Relaxed structures: Rb2YScS4

Films of Rb2YScS4 with (11-20) faces were cut to different thicknesses. Each has the bulk's composition, and bare surfaces. The in-plane lattice was held at the bulk's, and all atoms relaxed.

Rb2YScS4 (P-3m1), relaxed in HSE06:
{"group": "P-3m1", "cell": {"a": 3.956, "c": 15.231}, "sites": [["Rb", "2d", "1/3", "2/3", 0.255], ["S", "2d", "1/3", "2/3", 0.5885], ["S", "2d", "1/3", "2/3", 0.9009], ["Sc", "1b", 0, 0, 0.5], ["Y", "1a", 0, 0, 0]]}

Rb2YScS4 (P-3m1), relaxed in r2SCAN+D3(BJ)-ATM:
{"group": "P-3m1", "cell": {"a": 3.938, "c": 15.176}, "sites": [["Rb", "2d", "1/3", "2/3", 0.2552], ["S", "2d", "1/3", "2/3", 0.5892], ["S", "2d", "1/3", "2/3", 0.9], ["Sc", "1b", 0, 0, 0.5], ["Y", "1a", 0, 0, 0]]}

The (11-20) surface of Rb2YScS4 (P-3m1), 3.9 Å film, relaxed in HSE06:
16
Lattice="15.2306 0 0 0 6.8523 0 0 0 14.9564" pbc="T T F"
Rb 11.342 0.753 6.152
Rb 3.889 6.099 6.152
S 1.57 1.586 6.361
S 6.195 1.655 6.435
S 9.035 5.197 6.435
S 13.66 5.266 6.361
Y 0 3.426 7.287
Sc 7.615 3.426 7.392
Sc 7.615 0 7.564
Y 0 0 7.669
S 9.035 1.771 8.522
S 6.195 5.082 8.522
S 13.66 1.84 8.596
S 1.57 5.013 8.596
Rb 3.889 2.673 8.804
Rb 11.342 4.179 8.804

The (11-20) surface of Rb2YScS4 (P-3m1), 3.9 Å film, relaxed in PBEsol:
16
Lattice="15.0379 0 0 0 6.7772 0 0 0 14.9564" pbc="T T F"
Rb 11.194 0.793 6.183
Rb 3.844 5.985 6.183
S 1.576 1.538 6.377
S 6.098 1.628 6.438
S 8.94 5.149 6.438
S 13.462 5.239 6.377
Y 0 3.389 7.247
Sc 7.519 3.389 7.381
Sc 7.519 0 7.575
Y 0 0 7.709
S 8.94 1.761 8.518
S 6.098 5.016 8.518
S 13.462 1.851 8.579
S 1.576 4.926 8.579
Rb 3.844 2.596 8.774
Rb 11.194 4.181 8.774

The (11-20) surface of Rb2YScS4 (P-3m1), 3.9 Å film, relaxed in r2SCAN:
16
Lattice="15.2439 0 0 0 6.8555 0 0 0 14.9564" pbc="T T F"
Rb 11.348 0.791 6.155
Rb 3.896 6.065 6.155
S 1.581 1.579 6.361
S 6.199 1.654 6.428
S 9.045 5.202 6.428
S 13.663 5.276 6.361
Y 0 3.428 7.279
Sc 7.622 3.428 7.391
Sc 7.622 0 7.565
Y 0 0 7.677
S 9.045 1.774 8.528
S 6.199 5.082 8.528
S 13.663 1.848 8.595
S 1.581 5.007 8.595
Rb 3.896 2.637 8.801
Rb 11.348 4.219 8.801

The (11-20) surface of Rb2YScS4 (P-3m1), 3.9 Å film, relaxed in r2SCAN+D3(BJ)-ATM:
16
Lattice="15.1761 0 0 0 6.8217 0 0 0 14.9564" pbc="T T F"
Rb 11.296 0.822 6.146
Rb 3.881 6 6.146
S 1.582 1.565 6.357
S 6.165 1.645 6.421
S 9.011 5.177 6.421
S 13.594 5.257 6.357
Y 0 3.411 7.271
Sc 7.588 3.411 7.391
Sc 7.588 0 7.566
Y 0 0 7.685
S 9.011 1.766 8.535
S 6.165 5.056 8.535
S 13.594 1.846 8.599
S 1.582 4.976 8.599
Rb 3.881 2.589 8.81
Rb 11.296 4.233 8.81

The (11-20) surface of Rb2YScS4 (P-3m1), 5.9 Å film, relaxed in HSE06:
24
Lattice="15.2306 0 0 0 6.8523 0 0 0 16.9128" pbc="T T F"
Rb 11.286 0.691 5.958
Rb 3.944 6.161 5.958
S 1.4 1.296 6.388
S 13.831 5.557 6.388
S 6.405 1.378 6.482
S 8.826 5.474 6.482
Y 0 3.426 6.714
Sc 7.615 3.426 6.899
Y 0 0 8.456
Sc 7.615 0 8.456
S 9.152 2.17 8.456
S 13.633 2.223 8.456
Rb 3.84 2.291 8.456
S 1.597 4.629 8.456
Rb 11.391 4.562 8.456
S 6.078 4.683 8.456
Sc 7.615 3.426 10.014
Y 0 3.426 10.199
S 6.405 1.378 10.43
S 8.826 5.474 10.43
S 1.4 1.296 10.525
S 13.831 5.557 10.525
Rb 11.286 0.691 10.955
Rb 3.944 6.161 10.955

The (11-20) surface of Rb2YScS4 (P-3m1), 5.9 Å film, relaxed in PBEsol:
24
Lattice="15.0379 0 0 0 6.7772 0 0 0 16.9128" pbc="T T F"
Rb 11.144 0.741 6.038
Rb 3.894 6.036 6.038
S 1.397 1.263 6.414
S 13.641 5.514 6.414
S 6.314 1.342 6.505
S 8.724 5.435 6.505
Y 0 3.389 6.72
Sc 7.519 3.389 6.905
Y 0 0 8.456
Sc 7.519 0 8.456
Rb 3.795 2.241 8.456
S 9.053 2.154 8.456
S 13.443 2.21 8.456
Rb 11.243 4.537 8.456
S 1.595 4.567 8.456
S 5.985 4.623 8.456
Sc 7.519 3.389 10.008
Y 0 3.389 10.193
S 6.314 1.342 10.408
S 8.724 5.435 10.408
S 1.397 1.263 10.499
S 13.641 5.514 10.499
Rb 11.144 0.741 10.875
Rb 3.894 6.036 10.875

The (11-20) surface of Rb2YScS4 (P-3m1), 5.9 Å film, relaxed in r2SCAN:
24
Lattice="15.2439 0 0 0 6.8555 0 0 0 16.9128" pbc="T T F"
Rb 11.298 0.745 6.002
Rb 3.946 6.11 6.002
S 1.407 1.291 6.39
S 13.837 5.564 6.39
S 6.405 1.374 6.483
S 8.839 5.481 6.483
Y 0 3.428 6.707
Sc 7.622 3.428 6.895
Y 0 0 8.456
Sc 7.622 0 8.456
S 9.167 2.175 8.456
S 13.636 2.227 8.456
Rb 3.846 2.267 8.456
S 1.608 4.629 8.456
Rb 11.398 4.588 8.456
S 6.077 4.681 8.456
Sc 7.622 3.428 10.018
Y 0 3.428 10.206
S 6.405 1.374 10.43
S 8.839 5.481 10.43
S 1.407 1.291 10.523
S 13.837 5.564 10.523
Rb 11.298 0.745 10.911
Rb 3.946 6.11 10.911

The (11-20) surface of Rb2YScS4 (P-3m1), 5.9 Å film, relaxed in r2SCAN+D3(BJ)-ATM:
24
Lattice="15.1761 0 0 0 6.8217 0 0 0 16.9128" pbc="T T F"
Rb 11.248 0.773 6.016
Rb 3.928 6.049 6.016
S 1.408 1.279 6.39
S 13.769 5.543 6.39
S 6.371 1.362 6.483
S 8.805 5.46 6.483
Y 0 3.411 6.706
Sc 7.588 3.411 6.896
Y 0 0 8.456
Sc 7.588 0 8.456
Rb 3.83 2.238 8.456
S 9.134 2.164 8.456
S 13.565 2.218 8.456
S 1.611 4.604 8.456
Rb 11.346 4.584 8.456
S 6.042 4.657 8.456
Sc 7.588 3.411 10.017
Y 0 3.411 10.206
S 6.371 1.362 10.43
S 8.805 5.46 10.43
S 1.408 1.279 10.523
S 13.769 5.543 10.523
Rb 11.248 0.773 10.897
Rb 3.928 6.049 10.897

The (11-20) surface of Rb2YScS4 (P-3m1), 7.8 Å film, relaxed in HSE06:
32
Lattice="15.2306 0 0 0 6.8523 0 0 0 18.8691" pbc="T T F"
Rb 11.264 0.752 5.964
Rb 3.967 6.1 5.964
S 1.415 1.322 6.293
S 13.816 5.53 6.293
S 6.412 1.421 6.429
S 8.819 5.432 6.429
Y 0 3.426 6.83
Sc 7.615 3.426 7.158
Sc 7.615 0 8.145
Y 0 0 8.168
Rb 3.832 2.373 8.264
Rb 11.398 4.479 8.264
S 13.687 2.21 8.501
S 1.544 4.643 8.501
S 9.091 2.134 8.588
S 6.14 4.718 8.588
S 6.14 1.292 10.281
S 9.091 5.561 10.281
S 1.544 1.216 10.368
S 13.687 5.636 10.368
Rb 11.398 1.053 10.605
Rb 3.832 5.799 10.605
Y 0 3.426 10.701
Sc 7.615 3.426 10.724
Sc 7.615 0 11.711
Y 0 0 12.039
S 8.819 2.006 12.44
S 6.412 4.847 12.44
S 13.816 2.104 12.576
S 1.415 4.748 12.576
Rb 3.967 2.674 12.905
Rb 11.264 4.179 12.905

The (11-20) surface of Rb2YScS4 (P-3m1), 7.8 Å film, relaxed in PBEsol:
32
Lattice="15.0379 0 0 0 6.7772 0 0 0 18.8691" pbc="T T F"
Rb 11.121 0.802 6.08
Rb 3.916 5.975 6.08
S 1.417 1.289 6.338
S 13.621 5.488 6.338
S 6.316 1.388 6.469
S 8.721 5.39 6.469
Y 0 3.389 6.835
Sc 7.519 3.389 7.166
Y 0 0 8.201
Sc 7.519 0 8.187
Rb 3.785 2.328 8.279
Rb 11.253 4.449 8.279
S 13.498 2.2 8.511
S 1.54 4.577 8.511
S 8.987 2.13 8.612
S 6.051 4.647 8.612
S 6.051 1.258 10.257
S 8.987 5.519 10.257
S 1.54 1.189 10.359
S 13.498 5.589 10.359
Rb 11.253 1.06 10.59
Rb 3.785 5.717 10.59
Y 0 3.389 10.668
Sc 7.519 3.389 10.682
Sc 7.519 0 11.703
Y 0 0 12.034
S 8.721 2.001 12.4
S 6.316 4.776 12.4
S 13.621 2.099 12.531
S 1.417 4.678 12.531
Rb 3.916 2.586 12.789
Rb 11.121 4.191 12.789

The (11-20) surface of Rb2YScS4 (P-3m1), 7.8 Å film, relaxed in r2SCAN:
32
Lattice="15.2439 0 0 0 6.8555 0 0 0 18.8691" pbc="T T F"
Rb 11.277 0.809 6.021
Rb 3.967 6.047 6.021
S 1.425 1.315 6.298
S 13.819 5.54 6.298
S 6.409 1.417 6.429
S 8.835 5.439 6.429
Y 0 3.428 6.815
Sc 7.622 3.428 7.149
Sc 7.622 0 8.138
Y 0 0 8.169
Rb 3.837 2.357 8.269
Rb 11.407 4.499 8.269
S 13.692 2.215 8.493
S 1.552 4.641 8.493
S 9.105 2.138 8.579
S 6.139 4.718 8.579
S 6.139 1.29 10.29
S 9.105 5.565 10.29
S 1.552 1.213 10.376
S 13.692 5.642 10.376
Rb 11.407 1.071 10.6
Rb 3.837 5.785 10.6
Y 0 3.428 10.7
Sc 7.622 3.428 10.731
Sc 7.622 0 11.721
Y 0 0 12.055
S 8.835 2.011 12.44
S 6.409 4.844 12.44
S 13.819 2.113 12.572
S 1.425 4.743 12.572
Rb 3.967 2.619 12.848
Rb 11.277 4.237 12.848

The (11-20) surface of Rb2YScS4 (P-3m1), 7.8 Å film, relaxed in r2SCAN+D3(BJ)-ATM:
32
Lattice="15.1761 0 0 0 6.8217 0 0 0 18.8691" pbc="T T F"
Rb 11.225 0.836 6.049
Rb 3.951 5.986 6.049
S 1.426 1.302 6.303
S 13.75 5.52 6.303
S 6.375 1.404 6.434
S 8.801 5.417 6.434
Y 0 3.411 6.81
Sc 7.588 3.411 7.147
Y 0 0 8.179
Sc 7.588 0 8.152
Rb 3.82 2.333 8.273
Rb 11.356 4.489 8.273
S 13.624 2.208 8.494
S 1.552 4.613 8.494
S 9.069 2.133 8.586
S 6.107 4.688 8.586
S 6.107 1.277 10.283
S 9.069 5.544 10.283
S 1.552 1.202 10.375
S 13.624 5.619 10.375
Rb 11.356 1.078 10.596
Rb 3.82 5.744 10.596
Y 0 3.411 10.69
Sc 7.588 3.411 10.717
Sc 7.588 0 11.722
Y 0 0 12.059
S 8.801 2.007 12.435
S 6.375 4.815 12.435
S 13.75 2.109 12.567
S 1.426 4.713 12.567
Rb 3.951 2.575 12.821
Rb 11.225 4.247 12.821

The (11-20) surface of Rb2YScS4 (P-3m1), 9.8 Å film, relaxed in HSE06:
40
Lattice="15.2306 0 0 0 6.8523 0 0 0 20.8255" pbc="T T F"
Rb 11.238 0.714 5.873
Rb 3.993 6.139 5.873
S 1.427 1.303 6.293
S 13.803 5.549 6.293
S 6.409 1.381 6.498
S 8.822 5.471 6.498
Y 0 3.426 6.693
Sc 7.615 3.426 7.044
Y 0 0 8.256
Rb 3.842 2.289 8.331
Rb 11.389 4.563 8.331
Sc 7.615 0 8.396
S 13.676 2.249 8.402
S 1.554 4.603 8.402
S 9.088 2.216 8.566
S 6.142 4.636 8.566
Rb 11.419 1.019 10.413
S 1.43 1.143 10.413
S 6.282 1.167 10.413
Y 0 3.426 10.413
Sc 7.615 3.426 10.413
S 8.949 5.686 10.413
S 13.8 5.709 10.413
Rb 3.811 5.833 10.413
S 9.088 2.216 12.26
S 6.142 4.636 12.26
Sc 7.615 0 12.429
S 13.676 2.249 12.424
S 1.554 4.603 12.424
Rb 3.842 2.289 12.494
Rb 11.389 4.563 12.494
Y 0 0 12.57
Sc 7.615 3.426 13.782
Y 0 3.426 14.132
S 6.409 1.381 14.327
S 8.822 5.471 14.327
S 1.427 1.303 14.532
S 13.803 5.549 14.532
Rb 11.238 0.714 14.952
Rb 3.993 6.139 14.952

The (11-20) surface of Rb2YScS4 (P-3m1), 9.8 Å film, relaxed in PBEsol:
40
Lattice="15.0379 0 0 0 6.7772 0 0 0 20.8255" pbc="T T F"
Rb 11.098 0.775 6.005
Rb 3.94 6.002 6.005
S 1.429 1.274 6.347
S 13.609 5.503 6.347
S 6.315 1.35 6.542
S 8.723 5.427 6.542
Y 0 3.389 6.716
Sc 7.519 3.389 7.065
Y 0 0 8.283
Sc 7.519 0 8.416
Rb 3.797 2.248 8.366
S 13.487 2.233 8.424
S 1.551 4.544 8.424
Rb 11.241 4.529 8.366
S 8.987 2.196 8.588
S 6.051 4.581 8.588
Rb 11.274 1.016 10.413
S 1.427 1.123 10.413
S 6.187 1.147 10.413
Y 0 3.389 10.413
Sc 7.519 3.389 10.413
S 8.851 5.63 10.413
S 13.611 5.654 10.413
Rb 3.764 5.761 10.413
S 8.987 2.196 12.238
S 6.051 4.581 12.238
Sc 7.519 0 12.409
S 13.487 2.233 12.402
S 1.551 4.544 12.402
Y 0 0 12.542
Rb 3.797 2.248 12.459
Rb 11.241 4.529 12.459
Sc 7.519 3.389 13.76
Y 0 3.389 14.109
S 6.315 1.35 14.284
S 8.723 5.427 14.284
S 1.429 1.274 14.479
S 13.609 5.503 14.479
Rb 11.098 0.775 14.82
Rb 3.94 6.002 14.82

The (11-20) surface of Rb2YScS4 (P-3m1), 9.8 Å film, relaxed in r2SCAN:
40
Lattice="15.2439 0 0 0 6.8555 0 0 0 20.8255" pbc="T T F"
Rb 11.249 0.781 5.942
Rb 3.995 6.075 5.942
S 1.439 1.299 6.298
S 13.805 5.557 6.298
S 6.408 1.378 6.499
S 8.836 5.478 6.499
Y 0 3.428 6.68
Sc 7.622 3.428 7.035
Y 0 0 8.251
Rb 3.847 2.273 8.344
Rb 11.397 4.582 8.344
Sc 7.622 0 8.387
S 13.681 2.253 8.397
S 1.563 4.603 8.397
S 9.102 2.22 8.561
S 6.142 4.635 8.561
Rb 11.429 1.023 10.413
S 1.435 1.143 10.413
S 6.284 1.167 10.413
Y 0 3.428 10.413
Sc 7.622 3.428 10.413
S 8.96 5.688 10.413
S 13.809 5.712 10.413
Rb 3.815 5.832 10.413
S 9.102 2.22 12.265
S 6.142 4.635 12.265
Sc 7.622 0 12.438
S 13.681 2.253 12.429
S 1.563 4.603 12.429
Rb 3.847 2.273 12.481
Rb 11.397 4.582 12.481
Y 0 0 12.575
Sc 7.622 3.428 13.791
Y 0 3.428 14.145
S 6.408 1.378 14.327
S 8.836 5.478 14.327
S 1.439 1.299 14.528
S 13.805 5.557 14.528
Rb 11.249 0.781 14.884
Rb 3.995 6.075 14.884

The (11-20) surface of Rb2YScS4 (P-3m1), 9.8 Å film, relaxed in r2SCAN+D3(BJ)-ATM:
40
Lattice="15.1761 0 0 0 6.8217 0 0 0 20.8255" pbc="T T F"
Rb 11.198 0.815 5.982
Rb 3.978 6.007 5.982
S 1.442 1.287 6.308
S 13.734 5.535 6.308
S 6.372 1.367 6.508
S 8.804 5.455 6.508
Y 0 3.411 6.683
Sc 7.588 3.411 7.04
Y 0 0 8.258
Sc 7.588 0 8.394
S 13.612 2.244 8.402
Rb 3.831 2.252 8.36
S 1.564 4.577 8.402
Rb 11.345 4.57 8.36
S 9.068 2.21 8.567
S 6.108 4.612 8.567
Rb 11.378 1.021 10.413
S 1.434 1.135 10.413
S 6.251 1.16 10.413
Y 0 3.411 10.413
Sc 7.588 3.411 10.413
S 8.926 5.662 10.413
S 13.742 5.687 10.413
Rb 3.798 5.801 10.413
S 9.068 2.21 12.259
S 6.108 4.612 12.259
Sc 7.588 0 12.431
S 13.612 2.244 12.424
S 1.564 4.577 12.424
Rb 3.831 2.252 12.466
Rb 11.345 4.57 12.466
Y 0 0 12.568
Sc 7.588 3.411 13.785
Y 0 3.411 14.143
S 6.372 1.367 14.318
S 8.804 5.455 14.318
S 1.442 1.287 14.517
S 13.734 5.535 14.517
Rb 11.198 0.815 14.844
Rb 3.978 6.007 14.844
